Relaxed structures: InGa2As2Sb

One point defect at a time was put into strained InGa2As2Sb: Ga vacancy; In vacancy; In-on-Sb antisite. The perfect cell has 30 atoms. Its lattice was held, and the atoms relaxed.

InGa2As2Sb (Cm), under -1% of biaxial strain in the (001) plane (on the ordered crystal's own axes), relaxed in PBEsol:
{"group": "Cm", "cell": {"a": 7.295, "b": 12.535, "c": 4.149, "beta": 124.66}, "sites": [["As", "4b", 0.2612, 0.3235, 0.2611], ["Ga", "4b", 0.4899, 0.3224, 0.9901], ["In", "2a", 0.0262, 0.5, 0.0261], ["Sb", "2a", 0.2216, 0, 0.2214]]}

A neutral Ga vacancy in InGa2As2Sb (Cm), under -1% of biaxial strain in the (001) plane (on the ordered crystal's own axes), 30-atom cell, relaxed in PBEsol:
29
Lattice="-6.2677 6.2228 -3 6.2677 6.2228 -3 0 -8.2971 -6" pbc="T T T"
Sb 0.02 4.104 -10.62
In 0.026 -2.314 -8.86
In -0.051 1.948 -8.785
In -0.077 6.282 -8.791
As -2.204 -2.08 -7.454
As 2.237 -2.086 -7.409
As 2.214 2.062 -7.42
As 2.212 6.224 -7.448
As -2.213 6.035 -7.273
As -2.153 2.211 -7.244
Ga -2.228 8.239 -6.156
Ga -2.224 -4.135 -6.06
Ga -2.209 0.032 -6.111
Ga 2.247 8.349 -6.102
Ga 2.352 -4.132 -5.978
Ga 2.294 0.012 -5.995
Ga 2.074 4.157 -6.046
Sb -0.511 4.135 -5.074
Sb 0.035 -4.073 -4.669
Sb 0 8.161 -4.696
Sb 0.008 0.091 -4.64
As -3.832 4.15 -4.529
As 4 4.155 -4.451
Ga -4.049 6.179 -3.108
Ga 4.073 6.219 -3.056
In 0.034 2.34 -2.86
In 0.081 -2.004 -2.746
As -2.191 2.083 -1.437
As 2.258 2.107 -1.421

A neutral In vacancy in InGa2As2Sb (Cm), under -1% of biaxial strain in the (001) plane (on the ordered crystal's own axes), 30-atom cell, relaxed in PBEsol:
29
Lattice="-6.2677 6.2228 -3 6.2677 6.2228 -3 0 -8.2971 -6" pbc="T T T"
Sb 0 3.585 -10.578
In 0 -1.781 -8.759
In 0 5.932 -8.817
As -1.958 2.084 -7.599
As 1.958 2.084 -7.599
As -2.245 -2.039 -7.388
As 2.245 -2.039 -7.388
As -2.207 6.221 -7.406
As 2.207 6.221 -7.406
Ga -2.243 0.126 -6.099
Ga 2.243 0.126 -6.099
Ga -2.197 4.069 -6.144
Ga 2.197 4.069 -6.144
Ga -2.294 -4.157 -5.996
Ga 2.294 -4.157 -5.996
Ga -2.17 8.318 -6.022
Ga 2.17 8.318 -6.022
Sb 0 -4.366 -4.655
Sb 0 0.007 -4.665
Sb 0 4.4 -4.657
As -4.02 4.102 -4.48
As 4.02 4.102 -4.48
Sb 0 8.847 -4.52
Ga -4.068 6.158 -3.064
Ga 4.068 6.158 -3.064
In 0 -2.173 -2.884
In 0 2.183 -2.892
As -2.201 2.064 -1.414
As 2.201 2.064 -1.414

A neutral In-on-Sb antisite in InGa2As2Sb (Cm), under -1% of biaxial strain in the (001) plane (on the ordered crystal's own axes), 30-atom cell, relaxed in PBEsol:
30
Lattice="-6.2677 6.2228 -3 6.2677 6.2228 -3 0 -8.2971 -6" pbc="T T T"
In 0 4.178 -11.037
In 0 -1.895 -8.87
In 0 2.498 -8.695
In 0 5.809 -8.662
As -2.175 -2.083 -7.415
As 2.175 -2.083 -7.415
As -2.248 2.074 -7.414
As 2.248 2.074 -7.414
As -2.234 6.224 -7.375
As 2.234 6.224 -7.375
Ga -2.202 -4.194 -6.072
Ga 2.202 -4.194 -6.072
Ga -2.23 -0.01 -6.05
Ga 2.23 -0.01 -6.05
Ga -2.179 8.357 -6.08
Ga 2.179 8.357 -6.08
Ga -2.242 4.132 -6.042
Ga 2.242 4.132 -6.042
Sb 0 -0.065 -4.654
Sb 0 -4.507 -4.62
Sb 0 4.225 -4.638
Sb 0 8.631 -4.605
As -4.068 4.159 -4.465
As 4.068 4.159 -4.465
Ga -3.958 6.228 -3.091
Ga 3.958 6.228 -3.091
In 0 -2.243 -2.909
In 0 2.065 -2.845
As -2.264 2.064 -1.478
As 2.264 2.064 -1.478
